Relaxed structures: Ti2InC

In Ti2InC, every Ti atom was replaced by Zr, Hf or Ta. Each began in the structure of Ti2InC, and the atoms and the lattice relaxed within its symmetry.

Zr2InC (P63/mmc), relaxed in PBE (VASP):
{"group": "P6_3/mmc", "cell": {"a": 3.366, "c": 15.109}, "sites": [["C", "2a", 0, 0, 0], ["In", "2d", "1/3", "2/3", 0.75], ["Zr", "4f", "1/3", "2/3", 0.0818]]}

Zr2InC (P63/mmc), held on the lattice of Ti2InC, relaxed in PBE (VASP):
{"group": "P6_3/mmc", "cell": {"a": 3.145, "c": 14.212}, "sites": [["C", "2a", 0, 0, 0], ["In", "2d", "1/3", "2/3", 0.75], ["Zr", "4f", "1/3", "2/3", 0.0867]]}
